Relaxed structures: InGaN2

In InGaN2, every Ga atom was replaced by B, Al or Sc. Each began in the structure of InGaN2, and the atoms and the lattice relaxed within its symmetry.

InScN2 (R3m), held on the lattice of InGaN2, relaxed in PBEsol (VASP):
{"group": "R3m", "cell": {"a": 3.35, "c": 16.547}, "sites": [["In", "3a", 0, 0, 0.4985], ["N", "3a", 0, 0, 0.3718], ["N", "3a", 0, 0, 0.8788], ["Sc", "3a", 0, 0, 0.0008]]}
